Relaxed structures: MgPd2Zn

Films of MgPd2Zn with (110) faces were cut to different thicknesses. Each has the bulk's composition, and bare surfaces. The in-plane lattice was held at the bulk's, and all atoms relaxed.

MgPd2Zn (P4/mmm), relaxed in PBEsol (VASP):
{"group": "P4/mmm", "cell": {"a": 2.94, "c": 6.757}, "sites": [["Mg", "1a", 0, 0, 0], ["Pd", "2h", 0.5, 0.5, 0.2649], ["Zn", "1b", 0, 0, 0.5]]}

The (110) surface of MgPd2Zn (P4/mmm), 4.2 Å film, relaxed in r2SCAN (VASP):
8
Lattice="6.7283 0 0 0 4.1962 0 0 0 15.0791" pbc="T T F"
Mg 0 2.098 6.369
Zn 3.364 2.098 6.372
Pd 1.796 0 6.631
Pd 4.933 0 6.631
Pd 1.796 2.098 8.448
Pd 4.933 2.098 8.448
Mg 0 0 8.711
Zn 3.364 0 8.707

The (110) surface of MgPd2Zn (P4/mmm), 4.2 Å film, relaxed in PBEsol (VASP):
8
Lattice="6.7568 0 0 0 4.1584 0 0 0 15.0791" pbc="T T F"
Mg 0 2.079 6.36
Zn 3.378 2.079 6.359
Pd 1.818 0 6.648
Pd 4.939 0 6.648
Pd 1.818 2.079 8.431
Pd 4.939 2.079 8.431
Mg 0 0 8.719
Zn 3.378 0 8.72

The (110) surface of MgPd2Zn (P4/mmm), 6.2 Å film, relaxed in r2SCAN (VASP):
12
Lattice="6.7283 0 0 0 4.1962 0 0 0 17.1582" pbc="T T F"
Mg 0 2.098 6.346
Zn 3.364 2.098 6.454
Pd 1.811 0 6.589
Pd 4.918 0 6.589
Mg 0 0 8.579
Zn 3.364 0 8.579
Pd 1.712 2.098 8.579
Pd 5.016 2.098 8.579
Pd 1.811 0 10.569
Pd 4.918 0 10.569
Zn 3.364 2.098 10.704
Mg 0 2.098 10.812

The (110) surface of MgPd2Zn (P4/mmm), 6.2 Å film, relaxed in PBEsol (VASP):
12
Lattice="6.7568 0 0 0 4.1584 0 0 0 17.1582" pbc="T T F"
Mg 0 2.079 6.347
Zn 3.378 2.079 6.469
Pd 1.826 0 6.611
Pd 4.931 0 6.611
Mg 0 0 8.579
Zn 3.378 0 8.579
Pd 1.729 2.079 8.579
Pd 5.028 2.079 8.579
Pd 1.826 0 10.548
Pd 4.931 0 10.548
Zn 3.378 2.079 10.689
Mg 0 2.079 10.812

The (110) surface of MgPd2Zn (P4/mmm), 8.3 Å film, relaxed in r2SCAN (VASP):
16
Lattice="6.7283 0 0 0 4.1962 0 0 0 19.2373" pbc="T T F"
Mg 0 2.098 6.299
Zn 3.364 2.098 6.367
Pd 1.842 0 6.591
Pd 4.886 0 6.591
Mg 0 0 8.542
Pd 1.732 2.098 8.542
Pd 4.996 2.098 8.542
Zn 3.364 0 8.66
Zn 3.364 2.098 10.577
Pd 1.732 0 10.696
Pd 4.996 0 10.696
Mg 0 2.098 10.695
Pd 1.842 2.098 12.646
Pd 4.886 2.098 12.646
Mg 0 0 12.939
Zn 3.364 0 12.871

The (110) surface of MgPd2Zn (P4/mmm), 8.3 Å film, relaxed in PBEsol (VASP):
16
Lattice="6.7568 0 0 0 4.1584 0 0 0 19.2373" pbc="T T F"
Mg 0 2.079 6.312
Zn 3.378 2.079 6.398
Pd 1.863 0 6.623
Pd 4.894 0 6.623
Pd 1.745 2.079 8.549
Pd 5.012 2.079 8.549
Mg 0 0 8.552
Zn 3.378 0 8.677
Zn 3.378 2.079 10.56
Pd 1.745 0 10.688
Pd 5.012 0 10.688
Mg 0 2.079 10.686
Pd 1.863 2.079 12.615
Pd 4.894 2.079 12.615
Zn 3.378 0 12.839
Mg 0 0 12.926
